Ta2Co3 (Fdd2)

The starting structure is a calculated one from the Alexandria database (agm003205039).

How was it computed?
We optimised the atoms and lattice with plane-wave r2SCAN in our DFT code, keeping the symmetry. We then ran the hybrid HSE06 (our DFT code) on the result. For comparison we relaxed it with PBEsol (our DFT code) and the machine-learned potential PET-OMat-S.

Computing times, on virtual CPUs of a shared AMD EPYC server
Method | k-points | One run
r2SCAN (our DFT code) | 7×7×7 | 2.1 min on 1 CPU
r2SCAN (VASP) | 7×7×7 | not given
PBEsol (our DFT code) | 7×7×7 | 71 s on 1 CPU
mBEEF (VASP) | 7×7×7 | not given
r2SCAN (our DFT code, second run) | 7×7×7 | 69 s on 1 CPU
HSE06 (our DFT code) | 7×7×7 | 2.1 min on 8 CPUs
PET-OMat-S | n/a | under 1 s on 1 CPU
One run is the wall time to compute the 10-atom cell from scratch, at fixed geometry with those k-points, plus any analysis of its bands, orbitals and charges, which differs between methods.

The properties listed below are for a state with no moment on Co. HSE06 tends to make a metal's bands too wide and its moments too large, so a GGA is often nearer to measurement. The density of states is a broadened average over interpolated bands, and can be 20% or more from the value at the Fermi level itself. The k-mesh alone can make changes of about 3% in the density of states, so its trend here is hardly resolved.

Where are the atoms?
The crystal is orthorhombic (Fdd2). Its primitive cell in extended XYZ format, in Å:
10
Lattice="0 5.8972 2.6763 4.1617 0 2.6763 4.1617 5.8972 0" pbc="T T T"
Co 4.162 5.897 4.734
Co 2.081 2.949 0.719
Co 4.616 4.627 2.823
Co 3.708 7.167 2.823
Co 5.789 7.576 4.161
Co 6.696 10.116 4.161
Ta 4.801 9.412 2.674
Ta 3.522 2.382 2.674
Ta 5.603 6.463 1.336
Ta 2.72 5.331 1.336

What does the calculation predict?
Property | r2SCAN | HSE06 | PBEsol | PET-OMat-S
Formation energy (eV/atom) | −0.069 | n/a | −0.238 | −0.203
Volume per atom (Å³) | 13.14 | n/a | 12.99 | 13.44
Bulk modulus (GPa) | n/a | n/a | n/a | 220
Density of states within 0.4 eV of E_F (states/eV per atom) | 0.83 | 0.54 | 0.89 | n/a

It has no band gap in r2SCAN, and the states at the Fermi level are mainly Co d and Ta d. It has none in HSE06 either.

What is known of its stability?
At 0 K, PET-OMat-S finds no imaginary vibration in a supercell of 80 atoms.